Relaxed structures: Mg2CdZnO4

The amount of Cl in Mg2CdZnO4 was varied, by putting it in place of one O atom (next to 1 Mg and 3 Zn) in cells of 32 and 8 atoms. In each cell the atoms and the lattice relaxed.

Cl substituting for O (next to 1 Mg and 3 Zn) in Mg2CdZnO4 (P3m1), 6.25% Cl, relaxed in PBEsol:
{"group": "P3m1", "cell": {"a": 6.71, "c": 11.001}, "sites": [["Cd", "1c", "2/3", "1/3", 0.7624], ["Cd", "3d", 0.1691, 0.3382, 0.7514], ["Cl", "1a", 0, 0, 0.1929], ["Mg", "1a", 0, 0, 0.4894], ["Mg", "1a", 0, 0, 0.9699], ["Mg", "3d", 0.0012, 0.5006, 0.0095], ["Mg", "3d", 0.5025, 0.005, 0.4912], ["O", "1a", 0, 0, 0.6673], ["O", "1c", "2/3", "1/3", 0.4304], ["O", "1c", "2/3", "1/3", 0.9666], ["O", "3d", 0.1683, 0.3367, 0.4362], ["O", "3d", 0.1688, 0.3375, 0.9573], ["O", "3d", 0.5002, 0.0004, 0.1945], ["O", "3d", 0.5033, 0.0067, 0.6672], ["Zn", "1c", "2/3", "1/3", 0.2521], ["Zn", "3d", 0.1916, 0.3832, 0.2631]]}

Cl substituting for O (next to 1 Mg and 3 Zn) in Mg2CdZnO4 (P3m1), 25% Cl, relaxed in PBEsol:
8
Lattice="3.3981 0 0 -1.699 2.9428 0 0 0 12.3098" pbc="T T T"
Cl 1.699 0.981 2.129
Zn 0 0 3.77
O 0 0 5.704
Mg 1.699 0.981 6.302
O 1.699 0.981 8.247
Cd 0 0 9.163
O 0 0 11.483
Mg 1.699 0.981 11.805
